Relaxed structures: WB2

One point defect at a time was put into WB2: B vacancy (site 1 of 3); B vacancy (site 2 of 3); B interstitial. The perfect cell has 48 atoms. Its lattice was held, and the atoms relaxed.

WB2 (P63/mmc), relaxed in PBEsol (Quantum ESPRESSO):
{"group": "P6_3/mmc", "cell": {"a": 3.0, "c": 13.948}, "sites": [["B", "2b", 0, 0, 0.25], ["B", "2d", "1/3", "2/3", 0.75], ["B", "4f", "1/3", "2/3", 0.5233], ["W", "4f", "1/3", "2/3", 0.1355]]}

A neutral B vacancy (site 1 of 3) in WB2 (P63/mmc), 48-atom cell, relaxed in PBEsol (Quantum ESPRESSO):
{"group": "P3m1", "cell": {"a": 6.0, "c": 13.948}, "sites": [["B", "1a", 0, 0, 0.7465], ["B", "1a", 0, 0, 0.9768], ["B", "1b", "1/3", "2/3", 0.2498], ["B", "1b", "1/3", "2/3", 0.7454], ["B", "1c", "2/3", "1/3", 0.0232], ["B", "1c", "2/3", "1/3", 0.2495], ["B", "1c", "2/3", "1/3", 0.4762], ["B", "3d", 0.0004, 0.5002, 0.9769], ["B", "3d", 0.1665, 0.333, 0.0231], ["B", "3d", 0.1665, 0.3331, 0.4766], ["B", "3d", 0.1668, 0.3335, 0.2502], ["B", "3d", 0.333, 0.1665, 0.2515], ["B", "3d", 0.3335, 0.1668, 0.749], ["B", "3d", 0.5002, 0.0005, 0.5233], ["B", "3d", 0.5002, 0.0005, 0.751], ["W", "1a", 0, 0, 0.1362], ["W", "1a", 0, 0, 0.3637], ["W", "1c", "2/3", "1/3", 0.6349], ["W", "1c", "2/3", "1/3", 0.8643], ["W", "3d", 0.0022, 0.5011, 0.3647], ["W", "3d", 0.1668, 0.3337, 0.8641], ["W", "3d", 0.1696, 0.3391, 0.6371], ["W", "3d", 0.5001, 0.0002, 0.1358]]}

A neutral B vacancy (site 2 of 3) in WB2 (P63/mmc), 48-atom cell, relaxed in PBEsol (Quantum ESPRESSO):
{"group": "P-6m2", "cell": {"a": 6.0, "c": 13.948}, "sites": [["B", "1b", 0, 0, 0.5], ["B", "1c", "1/3", "2/3", 0], ["B", "1f", "2/3", "1/3", 0.5], ["B", "2h", "1/3", "2/3", 0.224], ["B", "2i", "2/3", "1/3", 0.2722], ["B", "3j", 0.3217, 0.1608, 0], ["B", "3j", 0.5012, 0.0024, 0], ["B", "3k", 0.0003, 0.5002, 0.5], ["B", "3k", 0.1668, 0.3336, 0.5], ["B", "6n", 0.1666, 0.3332, 0.2715], ["B", "6n", 0.3322, 0.1661, 0.2254], ["W", "2h", "1/3", "2/3", 0.3853], ["W", "2i", "2/3", "1/3", 0.113], ["W", "6n", 0.1643, 0.3286, 0.1123], ["W", "6n", 0.3329, 0.1664, 0.3854]]}

A neutral B interstitial in WB2 (P63/mmc), 48-atom cell, relaxed in PBEsol (Quantum ESPRESSO):
{"group": "P3m1", "cell": {"a": 6.0, "c": 13.948}, "sites": [["B", "1a", 0, 0, 0.0192], ["B", "1a", 0, 0, 0.2538], ["B", "1a", 0, 0, 0.7497], ["B", "1b", "1/3", "2/3", 0.0251], ["B", "1b", "1/3", "2/3", 0.2548], ["B", "1b", "1/3", "2/3", 0.4783], ["B", "1c", "2/3", "1/3", 0.5246], ["B", "1c", "2/3", "1/3", 0.7504], ["B", "1c", "2/3", "1/3", 0.9758], ["B", "3d", 0.001, 0.5005, 0.2533], ["B", "3d", 0.1666, 0.3331, 0.7501], ["B", "3d", 0.1667, 0.3334, 0.5247], ["B", "3d", 0.1718, 0.3435, 0.9758], ["B", "3d", 0.333, 0.1665, 0.2525], ["B", "3d", 0.3335, 0.1667, 0.4783], ["B", "3d", 0.3465, 0.1733, 0.0252], ["B", "3d", 0.5002, 0.0003, 0.7494], ["W", "1b", "1/3", "2/3", 0.6361], ["W", "1b", "1/3", "2/3", 0.8644], ["W", "1c", "2/3", "1/3", 0.1375], ["W", "1c", "2/3", "1/3", 0.3664], ["W", "3d", 0.1661, 0.3323, 0.3668], ["W", "3d", 0.1686, 0.3372, 0.1369], ["W", "3d", 0.3331, 0.1665, 0.6363], ["W", "3d", 0.3352, 0.1676, 0.865]]}
